Relaxed structures: GaAl2B2N5

Films of GaAl2B2N5 with (010) faces were cut to different thicknesses. Each has the bulk's composition, and bare surfaces. Indices refer to the conventional cell of the ordered crystal (Imm2). The in-plane lattice was held at the bulk's, and all atoms relaxed.

GaAl2B2N5 (Imm2), relaxed in HSE06:
{"group": "Imm2", "cell": {"a": 2.865, "b": 14.237, "c": 4.199}, "sites": [["Al", "4d", 0, 0.3011, 0.0007], ["B", "4d", 0, 0.0964, 0.9928], ["Ga", "2b", 0, 0.5, 0.001], ["N", "2a", 0, 0, 0.8046], ["N", "4d", 0, 0.1866, 0.7756], ["N", "4d", 0, 0.3976, 0.7031]]}

GaAl2B2N5 (Imm2), relaxed in r2SCAN+SOC:
{"group": "Imm2", "cell": {"a": 2.874, "b": 14.264, "c": 4.206}, "sites": [["Al", "4d", 0, 0.3012, 0.0013], ["B", "4d", 0, 0.0965, 0.9921], ["Ga", "2b", 0, 0.5, 0.0004], ["N", "2a", 0, 0, 0.8039], ["N", "4d", 0, 0.1869, 0.7754], ["N", "4d", 0, 0.3976, 0.704]]}

The (010) surface of GaAl2B2N5 (Imm2), 7.1 Å film, relaxed in HSE06:
10
Lattice="4.1987 0 0 0 2.8648 0 0 0 18.6733" pbc="T T F"
Al 4.067 0 6.684
N 3.07 1.432 6.659
N 1.285 0 7.848
B 2.164 1.432 7.912
Ga 0.031 0 9.337
N 2.94 1.432 9.337
N 1.285 0 10.826
B 2.164 1.432 10.761
Al 4.067 0 11.99
N 3.07 1.432 12.014

The (010) surface of GaAl2B2N5 (Imm2), 7.1 Å film, relaxed in PBEsol:
10
Lattice="4.2126 0 0 0 2.8668 0 0 0 18.6733" pbc="T T F"
Al 4.086 0 6.677
N 3.071 1.433 6.655
N 1.296 0 7.851
B 2.172 1.433 7.913
Ga 0.027 0 9.337
N 2.945 1.433 9.337
N 1.296 0 10.822
B 2.172 1.433 10.76
Al 4.086 0 11.996
N 3.071 1.433 12.018

The (010) surface of GaAl2B2N5 (Imm2), 7.1 Å film, relaxed in r2SCAN:
10
Lattice="4.206 0 0 0 2.8746 0 0 0 18.6733" pbc="T T F"
Al 4.073 0 6.674
N 3.077 1.437 6.655
N 1.283 0 7.844
B 2.17 1.437 7.907
Ga 0.03 0 9.337
N 2.947 1.437 9.337
N 1.283 0 10.829
B 2.17 1.437 10.766
Al 4.073 0 11.999
N 3.077 1.437 12.018

The (010) surface of GaAl2B2N5 (Imm2), 7.1 Å film, relaxed in r2SCAN+SOC:
10
Lattice="4.2058 0 0 0 2.8745 0 0 0 18.6733" pbc="T T F"
Al 4.073 0 6.674
N 3.077 1.437 6.656
N 1.283 0 7.844
B 2.17 1.437 7.907
Ga 0.03 0 9.337
N 2.947 1.437 9.337
N 1.283 0 10.829
B 2.17 1.437 10.766
Al 4.073 0 11.999
N 3.077 1.437 12.018

The (010) surface of GaAl2B2N5 (Imm2), 14.3 Å film, relaxed in HSE06:
20
Lattice="4.1987 0 0 0 2.8648 0 0 0 25.8049" pbc="T T F"
Al 4.049 0 6.693
N 3.052 1.432 6.667
N 1.266 0 7.854
B 2.144 1.432 7.913
N 2.93 1.432 9.34
Ga 0.012 0 9.356
B 2.149 1.432 10.711
N 1.266 0 10.8
N 3.06 1.432 12
Al 0.015 0 12.176
Al 2.115 1.432 13.629
N 0.96 0 13.805
N 3.365 1.432 15.005
B 0.05 0 15.093
Ga 2.112 1.432 16.449
N 0.831 0 16.464
B 0.045 0 17.892
N 3.366 1.432 17.951
N 0.953 0 19.138
Al 1.95 1.432 19.112

The (010) surface of GaAl2B2N5 (Imm2), 14.3 Å film, relaxed in PBEsol:
20
Lattice="4.2126 0 0 0 2.8668 0 0 0 25.8049" pbc="T T F"
Al 4.071 0 6.679
N 3.056 1.433 6.658
N 1.279 0 7.85
B 2.154 1.433 7.909
Ga 0.011 0 9.347
N 2.936 1.433 9.335
B 2.153 1.433 10.706
N 1.273 0 10.793
N 3.064 1.433 11.993
Al 0.014 0 12.174
Al 2.121 1.433 13.631
N 0.957 0 13.812
N 3.379 1.433 15.012
B 0.047 0 15.099
N 0.83 0 16.47
Ga 2.117 1.433 16.457
B 0.048 0 17.896
N 3.385 1.433 17.955
N 0.949 0 19.147
Al 1.964 1.433 19.126

The (010) surface of GaAl2B2N5 (Imm2), 14.3 Å film, relaxed in r2SCAN:
20
Lattice="4.206 0 0 0 2.8746 0 0 0 25.8049" pbc="T T F"
Al 4.057 0 6.676
N 3.061 1.437 6.657
N 1.266 0 7.842
B 2.151 1.437 7.901
Ga 0.013 0 9.347
N 2.938 1.437 9.335
B 2.155 1.437 10.709
N 1.263 0 10.796
N 3.065 1.437 12.003
Al 0.011 0 12.173
Al 2.114 1.437 13.632
N 0.962 0 13.802
N 3.366 1.437 15.009
B 0.052 0 15.096
N 0.835 0 16.47
Ga 2.116 1.437 16.458
B 0.048 0 17.904
N 3.369 1.437 17.963
N 0.958 0 19.148
Al 1.954 1.437 19.129

The (010) surface of GaAl2B2N5 (Imm2), 14.3 Å film, relaxed in r2SCAN+SOC:
20
Lattice="4.2058 0 0 0 2.8745 0 0 0 25.8049" pbc="T T F"
Al 4.057 0 6.676
N 3.061 1.437 6.657
N 1.266 0 7.843
B 2.151 1.437 7.901
Ga 0.013 0 9.347
N 2.938 1.437 9.335
B 2.154 1.437 10.709
N 1.262 0 10.796
N 3.064 1.437 12.003
Al 0.011 0 12.173
Al 2.114 1.437 13.632
N 0.961 0 13.802
N 3.365 1.437 15.009
B 0.051 0 15.096
N 0.835 0 16.47
Ga 2.116 1.437 16.457
B 0.048 0 17.903
N 3.369 1.437 17.962
N 0.958 0 19.148
Al 1.954 1.437 19.129

The (010) surface of GaAl2B2N5 (Imm2), 21.4 Å film, relaxed in HSE06:
30
Lattice="4.1987 0 0 0 2.8648 0 0 0 32.9364" pbc="T T F"
Al 4.043 0 6.7
N 3.046 1.432 6.674
N 1.26 0 7.861
B 2.138 1.432 7.92
N 2.924 1.432 9.347
Ga 0.006 0 9.363
B 2.143 1.432 10.718
N 1.259 0 10.807
N 3.053 1.432 12.007
Al 0.009 0 12.183
Al 2.109 1.432 13.637
N 0.955 0 13.812
N 3.359 1.432 15.011
B 0.043 0 15.096
N 0.833 0 16.468
Ga 2.108 1.432 16.468
B 0.043 0 17.841
N 3.359 1.432 17.926
N 0.955 0 19.124
Al 2.109 1.432 19.3
Al 0.009 0 20.754
N 3.053 1.432 20.93
N 1.259 0 22.129
B 2.143 1.432 22.218
Ga 0.006 0 23.574
N 2.924 1.432 23.589
B 2.138 1.432 25.016
N 1.26 0 25.076
Al 4.043 0 26.237
N 3.046 1.432 26.263

The (010) surface of GaAl2B2N5 (Imm2), 21.4 Å film, relaxed in PBEsol:
30
Lattice="4.2126 0 0 0 2.8668 0 0 0 32.9364" pbc="T T F"
Al 4.065 0 6.679
N 3.05 1.433 6.658
N 1.274 0 7.85
B 2.149 1.433 7.909
Ga 0.005 0 9.348
N 2.931 1.433 9.335
B 2.147 1.433 10.706
N 1.267 0 10.794
N 3.058 1.433 11.993
Al 0.009 0 12.174
Al 2.116 1.433 13.632
N 0.952 0 13.813
N 3.373 1.433 15.011
B 0.041 0 15.096
N 0.831 0 16.468
Ga 2.113 1.433 16.468
B 0.041 0 17.841
N 3.373 1.433 17.926
N 0.952 0 19.124
Al 2.116 1.433 19.305
Al 0.009 0 20.763
N 3.058 1.433 20.943
N 1.267 0 22.143
B 2.147 1.433 22.231
Ga 0.005 0 23.589
N 2.931 1.433 23.601
B 2.149 1.433 25.028
N 1.274 0 25.086
Al 4.065 0 26.257
N 3.05 1.433 26.278

The (010) surface of GaAl2B2N5 (Imm2), 21.4 Å film, relaxed in r2SCAN:
30
Lattice="4.206 0 0 0 2.8746 0 0 0 32.9364" pbc="T T F"
Al 4.051 0 6.676
N 3.055 1.437 6.656
N 1.26 0 7.842
B 2.145 1.437 7.901
Ga 0.008 0 9.347
N 2.932 1.437 9.335
B 2.149 1.437 10.708
N 1.257 0 10.796
N 3.059 1.437 12.002
Al 0.005 0 12.173
Al 2.109 1.437 13.632
N 0.956 0 13.802
N 3.36 1.437 15.007
B 0.045 0 15.092
N 0.836 0 16.468
Ga 2.113 1.437 16.468
B 0.045 0 17.845
N 3.36 1.437 17.93
N 0.956 0 19.134
Al 2.109 1.437 19.304
Al 0.005 0 20.764
N 3.059 1.437 20.934
N 1.257 0 22.141
B 2.149 1.437 22.228
Ga 0.008 0 23.589
N 2.932 1.437 23.602
B 2.145 1.437 25.036
N 1.26 0 25.095
Al 4.051 0 26.261
N 3.055 1.437 26.28

The (010) surface of GaAl2B2N5 (Imm2), 21.4 Å film, relaxed in r2SCAN+SOC:
30
Lattice="4.2058 0 0 0 2.8745 0 0 0 32.9364" pbc="T T F"
Al 4.051 0 6.676
N 3.055 1.437 6.657
N 1.26 0 7.842
B 2.145 1.437 7.901
Ga 0.008 0 9.347
N 2.932 1.437 9.335
B 2.149 1.437 10.708
N 1.257 0 10.796
N 3.059 1.437 12.003
Al 0.005 0 12.173
Al 2.109 1.437 13.632
N 0.956 0 13.803
N 3.359 1.437 15.007
B 0.045 0 15.092
N 0.836 0 16.468
Ga 2.113 1.437 16.468
B 0.045 0 17.845
N 3.359 1.437 17.929
N 0.956 0 19.134
Al 2.109 1.437 19.304
Al 0.005 0 20.764
N 3.059 1.437 20.934
N 1.257 0 22.14
B 2.149 1.437 22.228
Ga 0.008 0 23.589
N 2.932 1.437 23.601
B 2.145 1.437 25.035
N 1.26 0 25.094
Al 4.051 0 26.261
N 3.055 1.437 26.279
